Pr2Ni5B4 (C2/m)

The starting structure is Materials Project mp-1102902.

Method
VASP relaxed the atoms and the lattice in PBE, with PBE PAW potentials (B, Ni_pv, Pr_3), a 520 eV cutoff, Gaussian smearing of 0.1 eV and 6×6×5 k-points along the computed cell's own vectors. The spins are collinear and spin–orbit coupling is left out, so no moment has an orbital part. An atom's moment is the part within a sphere round it, so the atoms' moments needn't add up to the cell's.

Computing times, on virtual CPUs of a shared server
Method | k-points | Work | Runs | Total CPU time
PBE (VASP) | 6×6×5 | 1 cell of 11 atoms, relaxed | 6 | 6.3 h
A total includes any relaxation, mostly from another method's geometry, and further runs for band edges, spin states, other properties or references, whose cells and meshes can differ.

The 4f electrons of Pr are frozen in the core, as in Pr³⁺, so no computed moment includes theirs. By Hund's rules the free ion has 3.2 μB, from spin and orbit together, and a crystal's field can lower that. The PBE formation energy is against the pure elements, each relaxed by the same method, and has no fitted corrections. In a test on known compounds, such values lay typically 0.05 eV per atom from measured enthalpies, and over 0.18 in one case of ten. It doesn't show whether the crystal is stable against other compounds.

Structure
The crystal is monoclinic, C2/m (No. 12), with a = 9.787 Å, b = 5.125 Å, c = 6.794 Å, β = 125.6°. These and the sites are of the conventional cell, and the computed one has 11 atoms.

Element | Site | Position | Spin moment in PBE, without the 4f electrons of Pr (μB)
B | 4i | 0.7788, 0, 0.1601 | 0.00
B | 4i | 0.5987, 0, 0.1387 | 0.00
Ni | 8j | 0.4241, 0.2477, 0.1266 | 0.00
Ni | 2c | 0, 0, 1/2 | 0.00
Pr | 4i | 0.2745, 0, 0.3526 | 0.00

Results
Property | Method and value
Net spin moment of the 11-atom cell, without the 4f electrons of Pr | PBE gives 0.00 μB
Formation energy | PBE gives −0.456 eV/atom
Volume | PBE gives 12.59 Å³ per atom

In PBE the state given has no atom with a moment of 0.1 μB or more, and no gap or one of under 0.1 eV. Its spins started with sizes of 1.5 μB on Ni. The crystal was first relaxed from a start with parallel spins, and two other patterns of signs were then tried at that geometry. Both ended with much the same moments as the first. An order that wasn't tried may lie lower. The relaxation kept the symmetry of the atoms and their starting spins. Any distortions of under 0.02 Å were then averaged out.